Relaxed structures: ScVO4

The amount of Fe in ScVO4 was varied, by putting it in place of one V atom in cells of 48 and 24 atoms. In each cell the atoms and the lattice relaxed.

Fe substituting for V in ScVO4 (I41/amd), 12.5% Fe, spin-polarized, relaxed in HSE06:
{"group": "I-42m", "cell": {"a": 9.573, "c": 12.204}, "sites": [["Fe", "2a", 0, 0, 0], ["O", "8i", 0.0901, 0.0901, 0.0955], ["O", "8i", 0.0967, 0.0967, 0.5875], ["O", "8i", 0.1537, 0.1537, 0.2879], ["O", "8i", 0.1555, 0.1555, 0.7838], ["O", "16j", 0.0958, 0.4039, 0.1613], ["O", "16j", 0.1523, 0.3437, 0.9642], ["Sc", "4c", 0, 0.5, 0], ["Sc", "4e", 0, 0, 0.2487], ["Sc", "8i", 0.2498, 0.2498, 0.6239], ["V", "2b", 0, 0, 0.5], ["V", "4d", 0, 0.5, 0.25], ["V", "8i", 0.2495, 0.2495, 0.8747]]}

Fe substituting for V in ScVO4 (I41/amd), 12.5% Fe, spin-polarized, relaxed in PBEsol:
{"group": "I-42m", "cell": {"a": 9.56, "c": 12.161}, "sites": [["Fe", "2a", 0, 0, 0], ["O", "8i", 0.0908, 0.0908, 0.0964], ["O", "8i", 0.0975, 0.0975, 0.5884], ["O", "8i", 0.1532, 0.1532, 0.2869], ["O", "8i", 0.1544, 0.1544, 0.783], ["O", "16j", 0.0967, 0.4031, 0.1605], ["O", "16j", 0.1513, 0.3443, 0.965], ["Sc", "4c", 0, 0.5, 0], ["Sc", "4e", 0, 0, 0.2497], ["Sc", "8i", 0.2495, 0.2495, 0.1235], ["V", "2b", 0, 0, 0.5], ["V", "4d", 0, 0.5, 0.25], ["V", "8i", 0.2492, 0.2492, 0.8746]]}

Fe substituting for V in ScVO4 (I41/amd), 12.5% Fe, spin-polarized, relaxed in r2SCAN:
{"group": "I-42m", "cell": {"a": 9.577, "c": 12.245}, "sites": [["Fe", "2a", 0, 0, 0], ["O", "8i", 0.0907, 0.0907, 0.0957], ["O", "8i", 0.0972, 0.0972, 0.5879], ["O", "8i", 0.1533, 0.1533, 0.2874], ["O", "8i", 0.1548, 0.1548, 0.7835], ["O", "16j", 0.0963, 0.4033, 0.1609], ["O", "16j", 0.1517, 0.3441, 0.9645], ["Sc", "4c", 0, 0.5, 0], ["Sc", "4e", 0, 0, 0.2493], ["Sc", "8i", 0.2497, 0.2497, 0.1236], ["V", "2b", 0, 0, 0.5], ["V", "4d", 0, 0.5, 0.25], ["V", "8i", 0.2493, 0.2493, 0.8746]]}

Fe substituting for V in ScVO4 (I41/amd), 25% Fe, spin-polarized, relaxed in HSE06:
{"group": "P-4m2", "cell": {"a": 6.763, "c": 6.103}, "sites": [["Fe", "1d", 0, 0, 0.5], ["O", "4j", 0, 0.1813, 0.6895], ["O", "4j", 0, 0.3105, 0.0704], ["O", "4k", 0.1909, 0.5, 0.4297], ["O", "4k", 0.308, 0.5, 0.8226], ["Sc", "1a", 0, 0, 0], ["Sc", "1c", 0.5, 0.5, 0.5], ["Sc", "2g", 0, 0.5, 0.7461], ["V", "1b", 0.5, 0.5, 0], ["V", "2g", 0, 0.5, 0.2488]]}

Fe substituting for V in ScVO4 (I41/amd), 25% Fe, spin-polarized, relaxed in PBEsol:
{"group": "P-4m2", "cell": {"a": 6.75, "c": 6.087}, "sites": [["Fe", "1d", 0, 0, 0.5], ["O", "4j", 0, 0.1831, 0.691], ["O", "4j", 0, 0.3086, 0.0688], ["O", "4k", 0.1925, 0.5, 0.4311], ["O", "4k", 0.3063, 0.5, 0.8208], ["Sc", "1a", 0, 0, 0], ["Sc", "1c", 0.5, 0.5, 0.5], ["Sc", "2g", 0, 0.5, 0.7447], ["V", "1b", 0.5, 0.5, 0], ["V", "2g", 0, 0.5, 0.2485]]}

Fe substituting for V in ScVO4 (I41/amd), 25% Fe, spin-polarized, relaxed in r2SCAN:
{"group": "P-4m2", "cell": {"a": 6.763, "c": 6.128}, "sites": [["Fe", "1d", 0, 0, 0.5], ["O", "4j", 0, 0.1828, 0.6897], ["O", "4j", 0, 0.3092, 0.0697], ["O", "4k", 0.192, 0.5, 0.4301], ["O", "4k", 0.3069, 0.5, 0.8218], ["Sc", "1a", 0, 0, 0], ["Sc", "1c", 0.5, 0.5, 0.5], ["Sc", "2g", 0, 0.5, 0.7451], ["V", "1b", 0.5, 0.5, 0], ["V", "2g", 0, 0.5, 0.2485]]}
